Relaxed structures: In2Te5

Sheets with different numbers of (001) layers were taken from layered In2Te5, stacked as in the bulk. Each sheet stands free in vacuum, and its atoms and in-plane lattice relaxed.

In2Te5 (C2/c), relaxed in r2SCAN+D3(BJ) (doubtful: the cells may differ in a second way, such as a distortion that only some of them made, so their differences needn't come from the stated change):
{"group": "C2/c", "cell": {"a": 16.644, "b": 4.353, "c": 41.288, "beta": 100.05}, "sites": [["In", "8f", 0.0057, 0.0376, 0.9442], ["In", "8f", 0.1365, 0.4621, 0.1113], ["In", "8f", 0.2032, 0.4121, 0.2789], ["Te", "4e", 0, 0.1133, 0.75], ["Te", "8f", 0.0392, 0.0364, 0.6264], ["Te", "8f", 0.0579, 0.4514, 0.3013], ["Te", "8f", 0.0913, 0.464, 0.0405], ["Te", "8f", 0.1696, 0.0084, 0.9693], ["Te", "8f", 0.1847, 0.4419, 0.4189], ["Te", "8f", 0.1856, 0.4153, 0.2081], ["Te", "8f", 0.1976, 0.0086, 0.8679]]}

A sheet of In2Te5 (C2/c), 1 layer, relaxed in rVV10:
7
Lattice="8.6261 0.0089 0 -1.1248 4.2502 0 0 0 17.1947" pbc="T T F"
Te 4.496 3.472 6.553
Te 0.708 2.47 6.899
In 7.047 4.147 7.475
Te 4.526 1.207 8.656
In 0.882 2.516 9.837
Te 7.22 4.193 10.413
Te 3.432 3.191 10.759

A sheet of In2Te5 (C2/c), 1 layer, relaxed in r2SCAN+D3(BJ) (doubtful: the cells may differ in a second way, such as a distortion that only some of them made, so their differences needn't come from the stated change):
7
Lattice="8.6084 0.0431 0 -1.1055 4.1774 0 0 0 17.1947" pbc="T T F"
Te 4.543 3.446 6.598
Te 0.648 2.415 6.907
In 7.029 4.104 7.539
Te 4.522 1.205 8.656
In 0.91 2.484 9.773
Te 7.29 4.173 10.405
Te 3.396 3.142 10.714

A sheet of In2Te5 (C2/c), 2 layers, relaxed in rVV10:
14
Lattice="8.6379 0.0072 0 -1.1272 4.2586 0 0 0 24.0741" pbc="T T F"
Te 4.526 3.486 6.498
Te 0.7 2.476 6.901
In 7.058 4.158 7.487
Te 4.539 1.214 8.589
In 0.874 2.522 9.846
Te 7.226 4.202 10.434
Te 3.462 3.205 10.695
Te 5.783 1.548 13.353
Te 0.926 2.546 13.737
In 3.226 0.876 14.288
Te 5.753 3.826 15.456
In 0.75 2.5 16.681
Te 3.05 0.83 17.225
Te 6.834 1.826 17.58

A sheet of In2Te5 (C2/c), 2 layers, relaxed in r2SCAN+D3(BJ) (doubtful: the cells may differ in a second way, such as a distortion that only some of them made, so their differences needn't come from the stated change):
14
Lattice="8.6031 0.0416 0 -1.1056 4.1775 0 0 0 24.0741" pbc="T T F"
Te 4.559 3.452 6.538
Te 0.648 2.419 6.904
In 7.028 4.107 7.534
Te 4.526 1.21 8.586
In 0.892 2.483 9.778
Te 7.266 4.17 10.406
Te 3.411 3.149 10.644
Te 5.738 1.536 13.428
Te 0.99 2.518 13.746
In 3.235 0.878 14.339
Te 5.746 3.781 15.486
In 0.742 2.453 16.617
Te 2.983 0.811 17.208
Te 6.864 1.833 17.559

A sheet of In2Te5 (C2/c), 3 layers, relaxed in rVV10:
21
Lattice="8.655 0.01 0 -1.128 4.2625 0 0 0 30.9084" pbc="T T F"
Te 4.521 3.482 6.516
Te 0.675 2.469 6.919
In 7.051 4.157 7.508
Te 4.525 1.211 8.601
In 0.853 2.517 9.862
Te 7.222 4.202 10.455
Te 3.445 3.198 10.704
Te 5.806 1.551 13.333
Te 0.923 2.549 13.729
In 3.239 0.883 14.237
Te 5.762 3.837 15.454
In 0.76 2.507 16.671
Te 3.077 0.839 17.18
Te 6.854 1.829 17.576
Te 0.565 0.155 20.205
Te 4.312 3.432 20.453
In 3.154 0.845 21.046
Te -0.519 2.157 22.308
In 4.483 3.478 23.4
Te 3.332 0.892 23.99
Te 7.016 4.142 24.393

A sheet of In2Te5 (C2/c), 3 layers, relaxed in r2SCAN+D3(BJ) (doubtful: the cells may differ in a second way, such as a distortion that only some of them made, so their differences needn't come from the stated change):
21
Lattice="8.6069 0.0424 0 -1.1057 4.1781 0 0 0 30.9084" pbc="T T F"
Te 4.54 3.45 6.521
Te 0.625 2.414 6.887
In 7.009 4.104 7.519
Te 4.505 1.205 8.568
In 0.87 2.479 9.76
Te 7.25 4.167 10.391
Te 3.389 3.146 10.625
Te 5.744 1.534 13.385
Te 0.988 2.511 13.741
In 3.245 0.874 14.294
Te 5.748 3.772 15.454
In 0.75 2.449 16.615
Te 3.008 0.811 17.168
Te 6.858 1.829 17.523
Te 0.607 0.174 20.283
Te 4.248 3.373 20.518
In 3.126 0.841 21.149
Te -0.509 2.113 22.341
In 4.488 3.436 23.39
Te 3.371 0.905 24.022
Te 6.957 4.09 24.387
